Computed properties of Pb3MgSnS5 (I4mm)

This crystal was derived from Pb3CdSnS5 (I4mm; itself made from Pb4SnS5 by substitution) by replacing Cd by Mg.

VASP relaxed the cell in PBEsol, with PBE PAW potentials (Mg, S, Sn_d, Pb_d), a 450 eV cutoff, Gaussian smearing of 0.02 eV. That geometry also served for the hybrid HSEsol (VASP). A copy was also relaxed with the machine-learned potential PET-OMAD-S.

Computing times, on virtual CPUs of a shared server
Method | k-points | One run
PBEsol (VASP) | 6×6×6 | 3.9 min on 1 CPU
HSEsol (VASP) | 3×3×3 | 6.5 min on 2 CPUs
PET-OMAD-S | n/a | under 1 s on 1 CPU
One run is the wall time to compute the 10-atom cell from scratch, at fixed geometry with those k-points, plus any analysis of its bands, orbitals and charges, which differs between methods.

A machine-learned potential finds that this structure, once disturbed, distorts and gains at least 12 meV per atom. Spin-orbit coupling is left out of the properties listed below, though the crystal holds Pb. The formation energy's elemental references include the S8 molecule.

data_Pb3MgSnS5
_symmetry_space_group_name_H-M 'I4mm'
_symmetry_Int_Tables_number 107
_cell_length_a 4.095
_cell_length_b 4.095
_cell_length_c 28.712
_cell_angle_alpha 90
_cell_angle_beta 90
_cell_angle_gamma 90
loop_
_atom_site_label
_atom_site_fract_x
_atom_site_fract_y
_atom_site_fract_z
S1 0 0 0.4887
S2 0 0 0.3134
S3 0 0 0.9019
S4 0 0 0.1021
S5 0 0 0.698
Mg1 0 0 0.4008
Sn1 0 0 0.9933
Pb1 0 0 0.5978
Pb2 0 0 0.1999
Pb3 0 0 0.8042

Method | Band gap (eV) | Formation energy (eV/atom) | Volume per atom (Å³) | Harmonic-mean electron mass (m_e)
PBEsol | 0.38 | −0.674 | 24.07 | 0.230
HSEsol | 0.71 | n/a | n/a | n/a
PET-OMAD-S | n/a | −0.680 | 24.03 | n/a

In PBEsol the gap is direct; the valence edge is mainly S p and Sn s; the conduction edge is mainly Pb p, Sn p and S s.

At 0 K, PET-OMAD-S finds it unstable, with imaginary vibration at the zone centre (down to 92i cm⁻¹).